Relaxed structures: Ti2PtPd

In Ti2PtPd, every Ti atom was replaced by Zr, Hf or Ta. Each began in the structure of Ti2PtPd, and the atoms and the lattice relaxed within its symmetry.

Ti2PtPd (Cmmm), relaxed in LDA (VASP):
{"group": "Cmmm", "cell": {"a": 5.53, "b": 7.649, "c": 2.761}, "sites": [["Pd", "2c", 0, 0.5, 0.5], ["Pt", "2d", 0, 0, 0.5], ["Ti", "4e", 0.25, 0.25, 0]]}

Ti2PtPd (Cmmm), relaxed in r2SCAN+rVV10 (VASP):
{"group": "Cmmm", "cell": {"a": 5.624, "b": 7.694, "c": 2.807}, "sites": [["Pd", "2c", 0, 0.5, 0.5], ["Pt", "2d", 0, 0, 0.5], ["Ti", "4e", 0.25, 0.25, 0]]}

Zr2PtPd (Cmmm), unstable to distortion according to a learned potential, relaxed in PBEsol (our DFT code):
{"group": "Cmmm", "cell": {"a": 5.862, "b": 7.201, "c": 3.404}, "sites": [["Pd", "2c", 0, 0.5, 0.5], ["Pt", "2d", 0, 0, 0.5], ["Zr", "4e", 0.25, 0.25, 0]]}

Zr2PtPd (Cmmm), unstable to distortion according to a learned potential, relaxed in LDA (VASP):
{"group": "Cmmm", "cell": {"a": 5.77, "b": 7.244, "c": 3.366}, "sites": [["Pd", "2c", 0, 0.5, 0.5], ["Pt", "2d", 0, 0, 0.5], ["Zr", "4e", 0.25, 0.25, 0]]}

Zr2PtPd (Cmmm), unstable to distortion according to a learned potential, relaxed in r2SCAN+rVV10 (VASP):
{"group": "Cmmm", "cell": {"a": 5.904, "b": 7.19, "c": 3.449}, "sites": [["Pd", "2c", 0, 0.5, 0.5], ["Pt", "2d", 0, 0, 0.5], ["Zr", "4e", 0.25, 0.25, 0]]}

Hf2PtPd (P4/mmm), unstable to distortion according to a learned potential, relaxed in PBEsol (our DFT code):
{"group": "P4/mmm", "cell": {"a": 4.645, "c": 3.294}, "sites": [["Hf", "2f", 0, 0.5, 0], ["Pd", "1d", 0.5, 0.5, 0.5], ["Pt", "1b", 0, 0, 0.5]]}

Hf2PtPd (P4/mmm), unstable to distortion according to a learned potential, relaxed in LDA (VASP):
{"group": "P4/mmm", "cell": {"a": 4.604, "c": 3.264}, "sites": [["Hf", "2f", 0, 0.5, 0], ["Pd", "1d", 0.5, 0.5, 0.5], ["Pt", "1b", 0, 0, 0.5]]}

Hf2PtPd (started in P4/mmm), unstable to distortion according to a learned potential, relaxed in r2SCAN+rVV10 (VASP):
{"group": "Cmmm", "cell": {"a": 6.595, "b": 6.596, "c": 3.291}, "sites": [["Hf", "4e", 0.25, 0.25, 0], ["Pd", "2c", 0, 0.5, 0.5], ["Pt", "2d", 0, 0, 0.5]]}

Ta2PtPd (Cmmm), relaxed in PBEsol (our DFT code):
{"group": "Cmmm", "cell": {"a": 5.588, "b": 8.14, "c": 2.783}, "sites": [["Pd", "2c", 0, 0.5, 0.5], ["Pt", "2d", 0, 0, 0.5], ["Ta", "4e", 0.25, 0.25, 0]]}

Ta2PtPd (Cmmm), relaxed in LDA (VASP):
{"group": "Cmmm", "cell": {"a": 5.557, "b": 8.103, "c": 2.766}, "sites": [["Pd", "2c", 0, 0.5, 0.5], ["Pt", "2d", 0, 0, 0.5], ["Ta", "4e", 0.25, 0.25, 0]]}

Ta2PtPd (Cmmm), relaxed in r2SCAN+rVV10 (VASP):
{"group": "Cmmm", "cell": {"a": 5.607, "b": 8.189, "c": 2.794}, "sites": [["Pd", "2c", 0, 0.5, 0.5], ["Pt", "2d", 0, 0, 0.5], ["Ta", "4e", 0.25, 0.25, 0]]}

Zr2PtPd (Cmmm), held on the lattice of Ti2PtPd, relaxed in r2SCAN (our DFT code):
{"group": "Cmmm", "cell": {"a": 5.64, "b": 7.699, "c": 2.814}, "sites": [["Pd", "2c", 0, 0.5, 0.5], ["Pt", "2d", 0, 0, 0.5], ["Zr", "4e", 0.25, 0.25, 0]]}

Zr2PtPd (Cmmm), held on the lattice of Ti2PtPd, relaxed in PBEsol (our DFT code):
{"group": "Cmmm", "cell": {"a": 5.582, "b": 7.689, "c": 2.787}, "sites": [["Pd", "2c", 0, 0.5, 0.5], ["Pt", "2d", 0, 0, 0.5], ["Zr", "4e", 0.25, 0.25, 0]]}

Zr2PtPd (Cmmm), held on the lattice of Ti2PtPd, relaxed in LDA (VASP):
{"group": "Cmmm", "cell": {"a": 5.529, "b": 7.649, "c": 2.761}, "sites": [["Pd", "2c", 0, 0.5, 0.5], ["Pt", "2d", 0, 0, 0.5], ["Zr", "4e", 0.25, 0.25, 0]]}

Zr2PtPd (Cmmm), held on the lattice of Ti2PtPd, relaxed in r2SCAN+rVV10 (VASP):
{"group": "Cmmm", "cell": {"a": 5.625, "b": 7.694, "c": 2.807}, "sites": [["Pd", "2c", 0, 0.5, 0.5], ["Pt", "2d", 0, 0, 0.5], ["Zr", "4e", 0.25, 0.25, 0]]}
